Relaxed structures: SnGe9Si6

One point defect at a time was put into SnGe9Si6: Si vacancy (site 1 of 6); Ge vacancy (site 2 of 9); Ge vacancy (site 5 of 9). The perfect cell has 48 atoms. Its lattice was held, and the atoms relaxed.

A neutral Si vacancy (site 1 of 6) in SnGe9Si6 (R3m), 48-atom cell, relaxed in r2SCAN:
47
Lattice="0 -6.9073 0 5.9819 -3.4536 0 1.994 1.1512 26.05" pbc="T T T"
Ge 3.988 -6.759 0.133
Ge 2.123 -3.528 0.133
Ge 5.845 -3.533 0.137
Si 5.982 -8.06 0.715
Si 1.992 -1.151 0.715
Ge 3.99 -4.604 2.78
Ge 5.983 -8.058 3.104
Ge 1.995 -1.15 3.104
Si 2.035 -5.733 3.788
Si 5.945 -5.733 3.789
Si 3.989 -2.346 3.789
Sn 2.021 -5.741 6.403
Sn 5.959 -5.741 6.404
Sn 3.99 -2.33 6.404
Si 3.989 -6.923 7.457
Si 1.981 -3.444 7.457
Si 5.998 -3.444 7.457
Si 3.989 -6.914 9.809
Si 1.989 -3.45 9.809
Si 5.989 -3.449 9.809
Ge 5.983 -8.058 10.61
Ge 3.988 -4.605 10.592
Ge 1.995 -1.151 10.61
Ge 5.982 -8.058 13.083
Ge 3.988 -4.605 13.072
Ge 1.995 -1.151 13.083
Ge 1.995 -5.756 13.928
Ge 5.981 -5.755 13.929
Ge 3.989 -2.304 13.929
Si 1.994 -5.756 16.345
Si 5.98 -5.755 16.344
Si 3.989 -2.304 16.344
Ge 3.987 -6.908 17.135
Ge 1.993 -3.454 17.135
Ge 5.982 -3.454 17.144
Si 3.987 -6.908 19.558
Si 1.992 -3.454 19.558
Si 5.981 -3.454 19.575
Ge 5.981 -8.051 20.352
Ge 3.98 -4.61 20.352
Ge 2 -1.156 20.352
Ge 5.981 -8.056 22.836
Ge 3.984 -4.607 22.836
Ge 1.995 -1.153 22.836
Ge 1.967 -5.772 23.703
Ge 5.981 -5.727 23.701
Ge 4.013 -2.318 23.701

A neutral Si vacancy (site 1 of 6) in SnGe9Si6 (R3m), 48-atom cell, relaxed in PBEsol:
47
Lattice="0 -6.8936 0 5.97 -3.4468 0 1.99 1.1489 26.0464" pbc="T T T"
Ge 3.982 -6.671 0.18
Ge 2.184 -3.556 0.18
Ge 5.772 -3.561 0.182
Si 5.971 -8.044 0.703
Si 1.99 -1.147 0.703
Ge 3.979 -4.596 2.678
Ge 5.969 -8.043 3.094
Ge 1.989 -1.149 3.094
Si 2.042 -5.715 3.762
Si 5.917 -5.715 3.761
Si 3.979 -2.359 3.761
Sn 2.021 -5.727 6.375
Sn 5.939 -5.727 6.374
Sn 3.98 -2.334 6.374
Si 3.98 -6.916 7.438
Si 1.971 -3.435 7.438
Si 5.989 -3.436 7.439
Si 3.98 -6.903 9.791
Si 1.982 -3.443 9.791
Si 5.977 -3.443 9.792
Ge 5.969 -8.042 10.598
Ge 3.979 -4.597 10.575
Ge 1.99 -1.15 10.598
Ge 5.97 -8.042 13.076
Ge 3.979 -4.596 13.061
Ge 1.991 -1.149 13.076
Ge 1.99 -5.744 13.928
Ge 5.968 -5.742 13.929
Ge 3.981 -2.301 13.929
Si 1.99 -5.745 16.348
Si 5.969 -5.742 16.348
Si 3.982 -2.3 16.348
Ge 3.98 -6.894 17.14
Ge 1.989 -3.446 17.14
Ge 5.971 -3.446 17.156
Si 3.98 -6.894 19.567
Si 1.99 -3.446 19.567
Si 5.971 -3.446 19.591
Ge 5.97 -8.032 20.368
Ge 3.971 -4.601 20.367
Ge 2 -1.154 20.368
Ge 5.971 -8.037 22.857
Ge 3.976 -4.598 22.856
Ge 1.995 -1.15 22.857
Ge 1.963 -5.76 23.735
Ge 5.971 -5.712 23.734
Ge 4.009 -2.314 23.734

A neutral Ge vacancy (site 2 of 9) in SnGe9Si6 (R3m), 48-atom cell, relaxed in r2SCAN:
47
Lattice="0 -6.9073 0 5.9819 -3.4536 0 1.994 1.1512 26.05" pbc="T T T"
Ge 3.989 -6.746 0.095
Ge 2.134 -3.533 0.095
Ge 5.837 -3.537 0.097
Si 5.983 -8.06 0.663
Si 1.993 -1.15 0.663
Si 3.987 -4.605 2.773
Ge 5.982 -8.059 3.048
Ge 1.994 -1.151 3.048
Si 2.061 -5.717 3.723
Si 5.915 -5.718 3.722
Si 3.988 -2.38 3.722
Sn 2.022 -5.74 6.344
Sn 5.956 -5.74 6.343
Sn 3.989 -2.333 6.343
Si 3.989 -6.926 7.397
Si 1.979 -3.444 7.397
Si 5.999 -3.444 7.398
Si 3.988 -6.915 9.751
Si 1.987 -3.449 9.751
Si 5.989 -3.449 9.751
Ge 3.987 -4.605 10.534
Ge 5.982 -8.058 10.554
Ge 1.994 -1.151 10.554
Ge 5.982 -8.058 13.029
Ge 3.988 -4.605 13.017
Ge 1.994 -1.151 13.029
Ge 1.995 -5.756 13.875
Ge 5.98 -5.754 13.876
Ge 3.989 -2.304 13.876
Si 1.994 -5.756 16.294
Si 5.981 -5.754 16.293
Si 3.989 -2.304 16.293
Ge 3.988 -6.908 17.085
Ge 1.993 -3.453 17.085
Ge 5.983 -3.453 17.095
Si 3.988 -6.908 19.51
Si 1.993 -3.454 19.51
Si 5.982 -3.453 19.528
Ge 5.982 -8.05 20.307
Ge 3.98 -4.609 20.305
Ge 2.001 -1.156 20.307
Ge 5.982 -8.054 22.792
Ge 3.984 -4.607 22.791
Ge 1.997 -1.153 22.792
Ge 1.966 -5.772 23.66
Ge 5.982 -5.724 23.659
Ge 4.016 -2.319 23.659

A neutral Ge vacancy (site 2 of 9) in SnGe9Si6 (R3m), 48-atom cell, relaxed in PBEsol:
47
Lattice="0 -6.8936 0 5.97 -3.4468 0 1.99 1.1489 26.0464" pbc="T T T"
Ge 3.98 -6.657 0.15
Ge 2.195 -3.565 0.15
Ge 5.758 -3.569 0.154
Si 5.97 -8.044 0.656
Si 1.989 -1.149 0.656
Si 3.981 -4.595 2.639
Ge 5.97 -8.042 3.042
Ge 1.99 -1.149 3.042
Si 2.077 -5.694 3.686
Si 5.884 -5.694 3.689
Si 3.98 -2.398 3.689
Sn 2.027 -5.723 6.306
Sn 5.936 -5.723 6.308
Sn 3.982 -2.338 6.308
Si 3.981 -6.918 7.373
Si 1.969 -3.433 7.373
Si 5.995 -3.433 7.375
Si 3.981 -6.904 9.729
Si 1.981 -3.441 9.729
Si 5.98 -3.441 9.73
Ge 5.97 -8.042 10.54
Ge 3.98 -4.596 10.512
Ge 1.991 -1.149 10.54
Ge 5.97 -8.041 13.02
Ge 3.98 -4.596 13.003
Ge 1.991 -1.149 13.02
Ge 1.991 -5.744 13.875
Ge 5.968 -5.742 13.875
Ge 3.982 -2.301 13.875
Si 1.99 -5.745 16.298
Si 5.969 -5.742 16.298
Si 3.982 -2.301 16.298
Ge 3.98 -6.895 17.092
Ge 1.989 -3.446 17.092
Ge 5.971 -3.446 17.109
Si 3.98 -6.895 19.521
Si 1.989 -3.447 19.521
Si 5.97 -3.447 19.548
Ge 5.97 -8.031 20.327
Ge 3.969 -4.602 20.325
Ge 2 -1.155 20.327
Ge 5.969 -8.036 22.818
Ge 3.972 -4.6 22.817
Ge 1.995 -1.153 22.818
Ge 1.957 -5.763 23.702
Ge 5.969 -5.709 23.7
Ge 4.011 -2.317 23.7

A neutral Ge vacancy (site 5 of 9) in SnGe9Si6 (R3m), 48-atom cell, relaxed in r2SCAN:
47
Lattice="0 -6.9073 0 5.9819 -3.4536 0 1.994 1.1512 26.05" pbc="T T T"
Si 5.982 -8.059 0.731
Si 3.987 -4.603 0.732
Si 1.995 -1.153 0.732
Ge 5.981 -8.059 3.159
Ge 3.987 -4.602 3.159
Ge 1.996 -1.154 3.159
Si 1.994 -5.757 3.953
Si 5.981 -5.756 3.953
Si 3.988 -2.302 3.969
Sn 1.994 -5.756 6.566
Sn 5.982 -5.756 6.566
Sn 3.989 -2.302 6.597
Si 3.988 -6.894 7.634
Si 1.982 -3.46 7.633
Si 5.994 -3.46 7.634
Si 3.988 -6.897 9.989
Si 1.984 -3.459 9.99
Si 5.99 -3.459 9.989
Ge 5.948 -8.078 10.8
Ge 3.987 -4.567 10.797
Ge 2.026 -1.17 10.797
Ge 5.725 -8.207 13.309
Ge 3.99 -4.317 13.305
Ge 2.245 -1.293 13.305
Ge 1.993 -5.754 13.874
Ge 5.983 -5.758 13.874
Si 3.989 -2.302 15.987
Si 1.995 -5.756 16.258
Si 5.983 -5.756 16.258
Ge 3.989 -6.943 16.961
Ge 2.026 -3.435 16.961
Ge 5.952 -3.435 16.961
Si 3.988 -6.937 19.394
Si 2.02 -3.438 19.394
Si 5.957 -3.438 19.394
Ge 5.994 -8.051 20.181
Ge 3.988 -4.619 20.181
Ge 1.982 -1.144 20.181
Ge 5.989 -8.054 22.665
Ge 3.988 -4.613 22.665
Ge 1.987 -1.147 22.665
Ge 1.994 -5.756 23.516
Ge 5.982 -5.756 23.516
Ge 3.987 -2.303 23.496
Ge 1.995 -5.756 25.995
Ge 5.982 -5.755 25.995
Ge 3.987 -2.303 25.983

A neutral Ge vacancy (site 5 of 9) in SnGe9Si6 (R3m), 48-atom cell, relaxed in PBEsol:
47
Lattice="0 -6.8936 0 5.97 -3.4468 0 1.99 1.1489 26.0464" pbc="T T T"
Si 5.97 -8.043 0.737
Si 3.978 -4.593 0.737
Si 1.991 -1.152 0.737
Ge 5.968 -8.044 3.169
Ge 3.979 -4.591 3.168
Ge 1.993 -1.152 3.168
Si 1.99 -5.746 3.965
Si 5.969 -5.744 3.965
Si 3.981 -2.297 3.989
Sn 1.99 -5.745 6.576
Sn 5.97 -5.744 6.576
Sn 3.981 -2.297 6.619
Si 3.98 -6.875 7.659
Si 1.974 -3.456 7.657
Si 5.986 -3.456 7.659
Si 3.981 -6.879 10.015
Si 1.977 -3.454 10.015
Si 5.983 -3.454 10.015
Ge 5.934 -8.063 10.831
Ge 3.98 -4.554 10.828
Ge 2.026 -1.17 10.828
Ge 5.649 -8.228 13.35
Ge 3.981 -4.23 13.345
Ge 2.307 -1.331 13.345
Ge 1.991 -5.745 13.852
Ge 5.97 -5.744 13.852
Si 3.981 -2.297 15.865
Si 1.99 -5.744 16.24
Si 5.97 -5.745 16.24
Ge 3.98 -6.947 16.926
Ge 2.038 -3.419 16.925
Ge 5.924 -3.42 16.926
Si 3.98 -6.928 19.362
Si 2.02 -3.429 19.362
Si 5.94 -3.429 19.362
Ge 5.985 -8.034 20.156
Ge 3.98 -4.613 20.155
Ge 1.975 -1.14 20.155
Ge 5.978 -8.038 22.646
Ge 3.98 -4.607 22.645
Ge 1.98 -1.144 22.645
Ge 1.99 -5.745 23.508
Ge 5.97 -5.744 23.508
Ge 3.979 -2.299 23.482
Ge 1.991 -5.745 25.993
Ge 5.97 -5.744 25.993
Ge 3.979 -2.299 25.977
